Orthorhombic CoNi3Au2Sn2 from first principles

CoNi3Au2Sn2 was modelled from Ni2AuSn (Fm-3m; itself made from Ni2CuSn by substitution) by rearranging the Sn and Au atoms into a pattern of space group P4/mmm, then replacing 25% of the Ni by Co in an ordered pattern.

Method
Structure relaxed by PBE in a DFT program. Relaxed separately: the machine-learned potential PET-OMat-S.

Computing times, on virtual CPUs of a shared Intel Xeon (Granite Rapids) server
Method | k-points | One run
PBE | 9×9×9 | 99 s on 8 CPUs
PET-OMat-S | n/a | under 1 s on 1 CPU
One run is the wall time to compute the 8-atom cell from scratch, at fixed geometry with those k-points, plus any analysis of its bands, orbitals and charges, which differs between methods.

The density of states is a broadened average over interpolated bands, and can be 20% or more from the value at the Fermi level itself. Bulk CoNi3Au2Sn2 was computed with parallel spins. At its relaxed geometry under PBE, the lower of two antiparallel starts ends within 15 meV per magnetic atom, so the true order is left open.

Structure
The crystal is orthorhombic (Fmmm). Its primitive cell in extended XYZ format, in Å:
8
Lattice="4.0689 0 -3.5506 -4.0689 0 -3.5506 0 4.1243 -3.5506" pbc="T T T"
Co 2.034 0 -1.775
Ni -2.034 0 -1.775
Ni 0 2.062 -1.775
Ni 0 2.062 -5.326
Sn 0 0 0
Sn 0 0 -3.551
Au -2.034 2.062 -3.551
Au 2.034 2.062 -3.551

Properties
Property | PBE | PET-OMat-S
Formation energy (eV/atom) | −0.036 | −0.053
Spin moment per atom (μB) | 0.08 | n/a
Volume per atom (Å³) | 14.90 | 14.79
Bulk modulus (GPa) | n/a | 147
Density of states within 0.4 eV of E_F (states/eV per atom) | 0.65 | n/a

It has no band gap in PBE, and the states at the Fermi level are mainly Ni d and Co d.

Stability
At 0 K, PET-OMat-S finds no imaginary vibration in a supercell of 64 atoms. Its PBE energy of mixing from Ni2AuSn and Co2AuSn in the P4/mmm structure is −6 meV/atom.